Relaxed structures: PdSi

In PdSi, one Pd atom in 16 was replaced by Li, Ni or Cu. All runs used one cell of 32 atoms, in which the atoms and the lattice relaxed.

Li substituting for Pd in PdSi (Pnma), 1 in 16, relaxed in r2SCAN:
32
Lattice="-5.5962 0 -6.1986 5.5967 0 -6.1991 5.5965 -6.7802 -0.0002" pbc="T T T"
Pd -0.056 -0.864 -11.234
Pd 2.764 -4.211 -10.42
Si 6.51 -5.933 -9.782
Si 1.009 -2.496 -9.729
Si 4.594 -4.235 -8.865
Si -1.003 -0.85 -8.864
Li 8.474 -5.933 -8.242
Pd 2.806 -5.933 -8.072
Pd 2.818 -2.426 -8.107
Pd 5.656 -5.933 -7.421
Pd 5.613 -2.585 -7.369
Pd 0.017 -2.5 -7.369
Si 7.46 -4.313 -6.575
Si 1.802 -4.192 -6.637
Si -3.795 -0.893 -6.637
Si 1.864 -0.772 -6.575
Si 3.822 -5.933 -5.792
Si 9.285 -5.933 -5.845
Si 3.752 -2.59 -5.745
Si -1.845 -2.495 -5.745
Pd -0.057 -4.222 -5.035
Pd 5.597 -4.238 -5.005
Pd 0.001 -0.847 -5.005
Pd 2.786 -4.365 -4.269
Pd -2.811 -0.72 -4.268
Pd 2.763 -0.874 -4.222
Si 6.595 -5.933 -3.51
Si 1.008 -2.589 -3.531
Si 4.673 -4.174 -2.678
Si -0.923 -0.911 -2.678
Pd 2.818 -2.659 -1.909
Pd 5.556 -5.933 -1.232

Li substituting for Pd in PdSi (Pnma), 1 in 16, relaxed in PBEsol:
32
Lattice="-5.577 0 -6.1501 5.5775 0 -6.1506 5.5772 -6.7456 -0.0002" pbc="T T T"
Pd -0.069 -0.854 -11.154
Pd 2.745 -4.189 -10.337
Si 6.493 -5.902 -9.702
Si 1.01 -2.48 -9.664
Si 4.569 -4.209 -8.787
Si -1.008 -0.85 -8.787
Li 8.453 -5.902 -8.174
Pd 2.818 -2.418 -8.051
Pd 2.808 -5.902 -8.021
Pd 5.642 -5.902 -7.355
Pd 5.607 -2.572 -7.304
Pd 0.03 -2.487 -7.303
Si 1.79 -4.174 -6.593
Si -3.787 -0.885 -6.592
Si 7.425 -4.294 -6.541
Si 1.848 -0.766 -6.541
Si 9.267 -5.902 -5.782
Si 3.811 -5.902 -5.743
Si 3.745 -2.575 -5.691
Si -1.832 -2.484 -5.691
Pd -0.069 -4.205 -5.003
Pd 5.568 -4.216 -4.973
Pd -0.009 -0.843 -4.973
Pd 2.767 -4.345 -4.225
Pd 2.744 -0.87 -4.187
Pd -2.811 -0.714 -4.224
Si 6.577 -5.902 -3.493
Si 1.01 -2.58 -3.514
Si 4.653 -4.157 -2.649
Si -0.924 -0.902 -2.649
Pd 2.818 -2.641 -1.901
Pd 5.554 -5.902 -1.21

Ni substituting for Pd in PdSi (Pnma), 1 in 16, relaxed in r2SCAN:
32
Lattice="-5.5763 0 -6.1192 5.5708 0 -6.1142 5.5735 -6.8502 0.0025" pbc="T T T"
Pd -0.021 -0.828 -11.054
Pd 2.763 -4.285 -10.356
Si 6.611 -5.994 -9.551
Si 0.969 -2.573 -9.623
Si 4.589 -4.275 -8.74
Si -0.985 -0.863 -8.742
Pd 2.806 -5.994 -8.002
Ni 8.377 -5.994 -7.98
Pd 2.795 -2.568 -8.005
Pd 5.6 -5.994 -7.292
Pd 0.011 -2.583 -7.289
Pd 5.584 -2.555 -7.286
Si 7.404 -4.342 -6.604
Si 1.831 -0.795 -6.606
Si 1.808 -4.279 -6.544
Si -3.766 -0.859 -6.547
Si 9.282 -5.994 -5.763
Si 3.77 -5.994 -5.676
Si -1.803 -2.558 -5.668
Si 3.77 -2.579 -5.666
Pd -0.01 -0.848 -4.952
Pd -0.019 -4.31 -4.937
Pd 5.564 -4.29 -4.95
Pd 2.768 -4.308 -4.196
Pd 2.766 -0.852 -4.239
Pd -2.806 -0.83 -4.199
Si 6.557 -5.994 -3.494
Si 0.971 -2.564 -3.506
Si 4.547 -4.318 -2.584
Si -1.026 -0.82 -2.587
Pd 2.798 -2.57 -1.888
Pd 5.584 -5.994 -1.17

Ni substituting for Pd in PdSi (Pnma), 1 in 16, relaxed in PBEsol:
32
Lattice="-5.5563 0 -6.0716 5.5504 0 -6.0663 5.5534 -6.8234 0.0027" pbc="T T T"
Pd -0.034 -0.821 -10.976
Pd 2.741 -4.271 -10.268
Si 0.969 -2.563 -9.558
Si 6.586 -5.97 -9.483
Si 4.567 -4.258 -8.661
Si -0.986 -0.859 -8.664
Pd 2.796 -2.562 -7.951
Pd 2.807 -5.97 -7.946
Ni 8.359 -5.97 -7.929
Pd 5.587 -5.97 -7.226
Pd 0.023 -2.572 -7.223
Pd 5.577 -2.545 -7.22
Si 7.372 -4.321 -6.563
Si 1.819 -0.796 -6.566
Si 1.798 -4.262 -6.5
Si -3.756 -0.855 -6.503
Si 9.256 -5.97 -5.709
Si 3.76 -5.97 -5.621
Si -1.792 -2.55 -5.614
Si 3.761 -2.567 -5.611
Pd -0.032 -4.297 -4.907
Pd 5.532 -4.272 -4.919
Pd -0.021 -0.846 -4.922
Pd 2.746 -4.29 -4.155
Pd -2.807 -0.827 -4.158
Pd 2.744 -0.847 -4.199
Si 6.536 -5.97 -3.476
Si 0.971 -2.554 -3.489
Si 4.527 -4.302 -2.554
Si -1.026 -0.816 -2.556
Pd 2.799 -2.556 -1.882
Pd 5.58 -5.97 -1.153

Cu substituting for Pd in PdSi (Pnma), 1 in 16, relaxed in r2SCAN:
32
Lattice="-5.5848 0 -6.132 5.5895 0 -6.1363 5.5871 -6.8539 -0.0022" pbc="T T T"
Pd -0.024 -0.852 -11.099
Pd 2.774 -4.276 -10.363
Si 6.562 -5.997 -9.637
Si 0.994 -2.558 -9.646
Si 4.603 -4.279 -8.767
Si -0.984 -0.861 -8.765
Cu 8.415 -5.997 -8.057
Pd 2.815 -5.997 -8.016
Pd 2.813 -2.537 -8.032
Pd 5.631 -5.997 -7.327
Pd 0.018 -2.565 -7.3
Pd 5.605 -2.576 -7.302
Si 1.814 -4.269 -6.57
Si 7.426 -4.321 -6.576
Si -3.774 -0.871 -6.568
Si 1.839 -0.819 -6.574
Si 9.308 -5.997 -5.762
Si 3.796 -5.997 -5.711
Si 3.768 -2.6 -5.684
Si -1.82 -2.541 -5.682
Pd -0.027 -4.289 -4.965
Pd 5.58 -4.288 -4.963
Pd -0.007 -0.852 -4.961
Pd 2.781 -4.354 -4.212
Pd 2.772 -0.864 -4.229
Pd -2.806 -0.787 -4.21
Si 6.578 -5.997 -3.499
Si 0.991 -2.583 -3.512
Si 4.616 -4.27 -2.624
Si -0.972 -0.87 -2.622
Pd 2.811 -2.604 -1.898
Pd 5.576 -5.997 -1.195

Cu substituting for Pd in PdSi (Pnma), 1 in 16, relaxed in PBEsol:
32
Lattice="-5.5655 0 -6.0826 5.5696 0 -6.0863 5.5675 -6.8283 -0.0018" pbc="T T T"
Pd -0.037 -0.847 -11.018
Pd 2.753 -4.263 -10.274
Si 6.539 -5.975 -9.562
Si 0.994 -2.547 -9.579
Si 4.58 -4.262 -8.686
Si -0.987 -0.859 -8.684
Pd 2.815 -5.975 -7.961
Cu 8.401 -5.975 -7.999
Pd 2.814 -2.53 -7.975
Pd 5.617 -5.975 -7.257
Pd 0.03 -2.553 -7.232
Pd 5.598 -2.568 -7.234
Si 1.803 -4.254 -6.526
Si 7.392 -4.305 -6.537
Si -3.765 -0.867 -6.524
Si 1.825 -0.816 -6.535
Si 3.784 -5.975 -5.657
Si 9.287 -5.975 -5.701
Si 3.758 -2.589 -5.627
Si -1.809 -2.532 -5.625
Pd -0.039 -4.274 -4.934
Pd 5.549 -4.273 -4.931
Pd -0.019 -0.849 -4.929
Pd 2.759 -4.338 -4.168
Pd 2.751 -0.859 -4.19
Pd -2.809 -0.783 -4.166
Si 6.557 -5.975 -3.48
Si 0.992 -2.574 -3.494
Si 4.597 -4.255 -2.592
Si -0.971 -0.867 -2.591
Pd 2.812 -2.591 -1.89
Pd 5.573 -5.975 -1.175
